Relaxed structures: Ce3AlN

In Ce3AlN, one Al atom in 7 was replaced by Fe or Pb. All runs used one cell of 35 atoms, in which the atoms and the lattice relaxed.

Ce3AlN (Pm-3m), spin-polarized, relaxed in PBEsol:
{"group": "Pm-3m", "cell": {"a": 4.79}, "sites": [["Al", "1a", 0, 0, 0], ["Ce", "3c", 0, 0.5, 0.5], ["N", "1b", 0.5, 0.5, 0.5]]}

Ce3AlN (started in Pm-3m), spin-polarized, relaxed in r2SCAN (doubtful):
{"group": "R-3m", "cell": {"a": 6.955, "c": 8.516}, "sites": [["Al", "3a", 0, 0, 0], ["Ce", "9e", 0, 0.5, 0], ["N", "3b", 0, 0, 0.5]]}

Pb substituting for Al in Ce3AlN (Pm-3m), 1 in 7, spin-polarized, relaxed in PBEsol:
{"group": "R-3", "cell": {"a": 17.96, "c": 8.315}, "sites": [["Al", "18f", 0.0475, 0.2381, 0.6672], ["Ce", "9e", 0, 0.5, 0], ["Ce", "18f", 0.0241, 0.6194, 0.3324], ["Ce", "18f", 0.0243, 0.1203, 0.3364], ["Ce", "18f", 0.0725, 0.8557, 0.9994], ["N", "3b", 0, 0, 0.5], ["N", "18f", 0.0476, 0.2381, 0.1666], ["Pb", "3a", 0, 0, 0]]}

Pb substituting for Al in Ce3AlN (Pm-3m), 1 in 7, spin-polarized, relaxed in r2SCAN (doubtful):
{"group": "R-3", "cell": {"a": 18.459, "c": 8.545}, "sites": [["Al", "18f", 0.0476, 0.2381, 0.6671], ["Ce", "9e", 0, 0.5, 0], ["Ce", "18f", 0.0241, 0.6195, 0.3319], ["Ce", "18f", 0.0244, 0.1204, 0.3362], ["Ce", "18f", 0.0725, 0.8557, 0.9992], ["N", "3b", 0, 0, 0.5], ["N", "18f", 0.0476, 0.2381, 0.1667], ["Pb", "3a", 0, 0, 0]]}
